Relaxed structures: Al4Se3S

Biaxial strain was applied to Al4Se3S in the (0001) plane. Positive strain is tensile. The atoms and the rest of the lattice relaxed, so that the only stress is the imposed one.

Al4Se3S (P3m1), +1.5% biaxial strain in the (0001) plane, relaxed in PBE+D3(BJ) (VASP):
{"group": "P3m1", "cell": {"a": 3.739, "c": 15.985}, "sites": [["Al", "1a", 0, 0, 0.4253], ["Al", "1a", 0, 0, 0.5856], ["Al", "1b", "1/3", "2/3", 0.0777], ["Al", "1b", "1/3", "2/3", 0.9174], ["S", "1b", "1/3", "2/3", 0.6466], ["Se", "1b", "1/3", "2/3", 0.3522], ["Se", "1c", "2/3", "1/3", 0.1508], ["Se", "1c", "2/3", "1/3", 0.8444]]}

Al4Se3S (P3m1), +3% biaxial strain in the (0001) plane, relaxed in PBE+D3(BJ) (VASP):
{"group": "P3m1", "cell": {"a": 3.794, "c": 15.846}, "sites": [["Al", "1a", 0, 0, 0.4247], ["Al", "1a", 0, 0, 0.5864], ["Al", "1b", "1/3", "2/3", 0.0783], ["Al", "1b", "1/3", "2/3", 0.9168], ["S", "1b", "1/3", "2/3", 0.6461], ["Se", "1b", "1/3", "2/3", 0.3527], ["Se", "1c", "2/3", "1/3", 0.1504], ["Se", "1c", "2/3", "1/3", 0.8447]]}

Al4Se3S (P3m1), +3% biaxial strain in the (0001) plane, other dimensions held, relaxed in PBE+D3(BJ) (VASP):
{"group": "P3m1", "cell": {"a": 3.794, "c": 16.122}, "sites": [["Al", "1a", 0, 0, 0.4257], ["Al", "1a", 0, 0, 0.585], ["Al", "1b", "1/3", "2/3", 0.0772], ["Al", "1b", "1/3", "2/3", 0.9181], ["S", "1b", "1/3", "2/3", 0.644], ["Se", "1b", "1/3", "2/3", 0.3546], ["Se", "1c", "2/3", "1/3", 0.1484], ["Se", "1c", "2/3", "1/3", 0.847]]}
